Relaxed structures: RbMnBi

In RbMnBi, every Bi atom was replaced by P or Sb. Each began in the structure of RbMnBi, and the atoms and the lattice relaxed within its symmetry.

RbMnBi (P4/nmm), spin-polarized, not the ground state, relaxed in PBEsol (VASP) (doubtful):
{"group": "P4/nmm", "origin": 2, "cell": {"a": 4.772, "c": 8.61}, "sites": [["Bi", "2c", 0.25, 0.25, 0.8211], ["Mn", "2a", 0.25, 0.75, 0], ["Rb", "2c", 0.25, 0.25, 0.3426]]}

RbMnBi (P4/nmm), spin-polarized, not the ground state, relaxed in WC (GPAW) (doubtful):
{"group": "P4/nmm", "origin": 2, "cell": {"a": 4.774, "c": 8.633}, "sites": [["Bi", "2c", 0.25, 0.25, 0.8223], ["Mn", "2a", 0.25, 0.75, 0], ["Rb", "2c", 0.25, 0.25, 0.3419]]}

RbMnBi (P4/nmm), spin-polarized, not the ground state, relaxed in rMS-RPBEl (VASP):
{"group": "P4/nmm", "origin": 2, "cell": {"a": 4.974, "c": 8.997}, "sites": [["Bi", "2c", 0.25, 0.25, 0.8233], ["Mn", "2a", 0.25, 0.75, 0], ["Rb", "2c", 0.25, 0.25, 0.3359]]}

RbMnBi (P4/nmm), spin-polarized, not the ground state, relaxed in r2SCAN (VASP):
{"group": "P4/nmm", "origin": 2, "cell": {"a": 4.926, "c": 8.638}, "sites": [["Bi", "2c", 0.25, 0.25, 0.8127], ["Mn", "2a", 0.25, 0.75, 0], ["Rb", "2c", 0.25, 0.25, 0.3451]]}

RbMnBi (P4/nmm), spin-polarized, not the ground state, relaxed in LDA (CP2K):
{"group": "P4/nmm", "origin": 2, "cell": {"a": 4.699, "c": 8.487}, "sites": [["Bi", "2c", 0.25, 0.25, 0.8152], ["Mn", "2a", 0.25, 0.75, 0], ["Rb", "2c", 0.25, 0.25, 0.3489]]}

RbMnP (P4/nmm), spin-polarized, relaxed in PBEsol (VASP):
{"group": "P4/nmm", "origin": 2, "cell": {"a": 3.773, "c": 11.193}, "sites": [["Mn", "2a", 0.25, 0.75, 0], ["P", "2c", 0.25, 0.25, 0.8896], ["Rb", "2c", 0.25, 0.25, 0.2898]]}

RbMnP (P4/nmm), spin-polarized, relaxed in LDA (CP2K):
{"group": "P4/nmm", "origin": 2, "cell": {"a": 3.727, "c": 10.907}, "sites": [["Mn", "2a", 0.25, 0.75, 0], ["P", "2c", 0.25, 0.25, 0.8863], ["Rb", "2c", 0.25, 0.25, 0.297]]}

RbMnSb (P4/nmm), spin-polarized, not the ground state, relaxed in PBEsol (VASP):
{"group": "P4/nmm", "origin": 2, "cell": {"a": 4.634, "c": 8.494}, "sites": [["Mn", "2a", 0.25, 0.75, 0], ["Rb", "2c", 0.25, 0.25, 0.3449], ["Sb", "2c", 0.25, 0.25, 0.8313]]}

RbMnSb (P4/nmm), spin-polarized, not the ground state, relaxed in WC (GPAW):
{"group": "P4/nmm", "origin": 2, "cell": {"a": 4.625, "c": 8.525}, "sites": [["Mn", "2a", 0.25, 0.75, 0], ["Rb", "2c", 0.25, 0.25, 0.3441], ["Sb", "2c", 0.25, 0.25, 0.8326]]}

RbMnSb (P4/nmm), spin-polarized, not the ground state, relaxed in rMS-RPBEl (VASP):
{"group": "P4/nmm", "origin": 2, "cell": {"a": 4.833, "c": 9.001}, "sites": [["Mn", "2a", 0.25, 0.75, 0], ["Rb", "2c", 0.25, 0.25, 0.3364], ["Sb", "2c", 0.25, 0.25, 0.8285]]}

RbMnSb (P4/nmm), spin-polarized, not the ground state, relaxed in r2SCAN (VASP):
{"group": "P4/nmm", "origin": 2, "cell": {"a": 4.813, "c": 8.566}, "sites": [["Mn", "2a", 0.25, 0.75, 0], ["Rb", "2c", 0.25, 0.25, 0.3482], ["Sb", "2c", 0.25, 0.25, 0.8177]]}

RbMnSb (P4/nmm), spin-polarized, not the ground state, relaxed in LDA (CP2K):
{"group": "P4/nmm", "origin": 2, "cell": {"a": 4.572, "c": 8.354}, "sites": [["Mn", "2a", 0.25, 0.75, 0], ["Rb", "2c", 0.25, 0.25, 0.3514], ["Sb", "2c", 0.25, 0.25, 0.8233]]}

RbMnSb (P4/nmm), held on the lattice of RbMnBi, spin-polarized, relaxed in PBEsol (VASP):
{"group": "P4/nmm", "origin": 2, "cell": {"a": 4.773, "c": 8.611}, "sites": [["Mn", "2a", 0.25, 0.75, 0], ["Rb", "2c", 0.25, 0.25, 0.3325], ["Sb", "2c", 0.25, 0.25, 0.8391]]}

RbMnSb (P4/nmm), held on the lattice of RbMnBi, spin-polarized, relaxed in r2SCAN (VASP):
{"group": "P4/nmm", "origin": 2, "cell": {"a": 4.926, "c": 8.639}, "sites": [["Mn", "2a", 0.25, 0.75, 0], ["Rb", "2c", 0.25, 0.25, 0.3409], ["Sb", "2c", 0.25, 0.25, 0.8234]]}

RbMnSb (P4/nmm), held on the lattice of RbMnBi, spin-polarized, relaxed in LDA (CP2K):
{"group": "P4/nmm", "origin": 2, "cell": {"a": 4.699, "c": 8.487}, "sites": [["Mn", "2a", 0.25, 0.75, 0], ["Rb", "2c", 0.25, 0.25, 0.3402], ["Sb", "2c", 0.25, 0.25, 0.831]]}
